Relaxed structures: SnZrMoSe6

In SnZrMoSe6, every Zr atom was replaced by Ti or Hf. Each began in the structure of SnZrMoSe6, and the atoms and the lattice relaxed within its symmetry.

SnTiMoSe6 (P3m1), unstable to distortion according to a learned potential, relaxed in r2SCAN+rVV10 (doubtful):
{"group": "P3m1", "cell": {"a": 3.594, "c": 18.435}, "sites": [["Mo", "1a", 0, 0, 0.9957], ["Se", "1b", "1/3", "2/3", 0.0793], ["Se", "1b", "1/3", "2/3", 0.4218], ["Se", "1b", "1/3", "2/3", 0.7536], ["Se", "1c", "2/3", "1/3", 0.2426], ["Se", "1c", "2/3", "1/3", 0.5905], ["Se", "1c", "2/3", "1/3", 0.9122], ["Sn", "1a", 0, 0, 0.3323], ["Ti", "1a", 0, 0, 0.6719]]}

SnTiMoSe6 (P3m1), unstable to distortion according to a learned potential, relaxed in rVV10:
{"group": "P3m1", "cell": {"a": 3.655, "c": 18.349}, "sites": [["Mo", "1a", 0, 0, 0.9962], ["Se", "1b", "1/3", "2/3", 0.0817], ["Se", "1b", "1/3", "2/3", 0.4247], ["Se", "1b", "1/3", "2/3", 0.7546], ["Se", "1c", "2/3", "1/3", 0.2396], ["Se", "1c", "2/3", "1/3", 0.5886], ["Se", "1c", "2/3", "1/3", 0.911], ["Sn", "1a", 0, 0, 0.3324], ["Ti", "1a", 0, 0, 0.6712]]}

SnHfMoSe6 (P3m1), unstable to distortion according to a learned potential, relaxed in r2SCAN+rVV10:
{"group": "P3m1", "cell": {"a": 3.667, "c": 18.507}, "sites": [["Hf", "1a", 0, 0, 0.6716], ["Mo", "1a", 0, 0, 0.9996], ["Se", "1b", "1/3", "2/3", 0.0808], ["Se", "1b", "1/3", "2/3", 0.4167], ["Se", "1b", "1/3", "2/3", 0.7579], ["Se", "1c", "2/3", "1/3", 0.2408], ["Se", "1c", "2/3", "1/3", 0.5854], ["Se", "1c", "2/3", "1/3", 0.9184], ["Sn", "1a", 0, 0, 0.3288]]}

SnHfMoSe6 (P3m1), unstable to distortion according to a learned potential, relaxed in rVV10:
{"group": "P3m1", "cell": {"a": 3.73, "c": 18.428}, "sites": [["Hf", "1a", 0, 0, 0.6714], ["Mo", "1a", 0, 0, 0], ["Se", "1b", "1/3", "2/3", 0.0829], ["Se", "1b", "1/3", "2/3", 0.4193], ["Se", "1b", "1/3", "2/3", 0.7592], ["Se", "1c", "2/3", "1/3", 0.2377], ["Se", "1c", "2/3", "1/3", 0.5838], ["Se", "1c", "2/3", "1/3", 0.9172], ["Sn", "1a", 0, 0, 0.3287]]}

SnTiMoSe6 (P3m1), held on the lattice of SnZrMoSe6, spin-polarized, relaxed in r2SCAN+rVV10:
{"group": "P3m1", "cell": {"a": 3.677, "c": 18.457}, "sites": [["Mo", "1a", 0, 0, 0.9957], ["Se", "1b", "1/3", "2/3", 0.0772], ["Se", "1b", "1/3", "2/3", 0.4198], ["Se", "1b", "1/3", "2/3", 0.7523], ["Se", "1c", "2/3", "1/3", 0.2435], ["Se", "1c", "2/3", "1/3", 0.5929], ["Se", "1c", "2/3", "1/3", 0.9143], ["Sn", "1a", 0, 0, 0.3318], ["Ti", "1a", 0, 0, 0.6724]]}

SnTiMoSe6 (P3m1), held on the lattice of SnZrMoSe6, spin-polarized, relaxed in rVV10:
{"group": "P3m1", "cell": {"a": 3.738, "c": 18.378}, "sites": [["Mo", "1a", 0, 0, 0.9962], ["Se", "1b", "1/3", "2/3", 0.0795], ["Se", "1b", "1/3", "2/3", 0.4229], ["Se", "1b", "1/3", "2/3", 0.7532], ["Se", "1c", "2/3", "1/3", 0.2405], ["Se", "1c", "2/3", "1/3", 0.5909], ["Se", "1c", "2/3", "1/3", 0.9131], ["Sn", "1a", 0, 0, 0.3319], ["Ti", "1a", 0, 0, 0.6717]]}
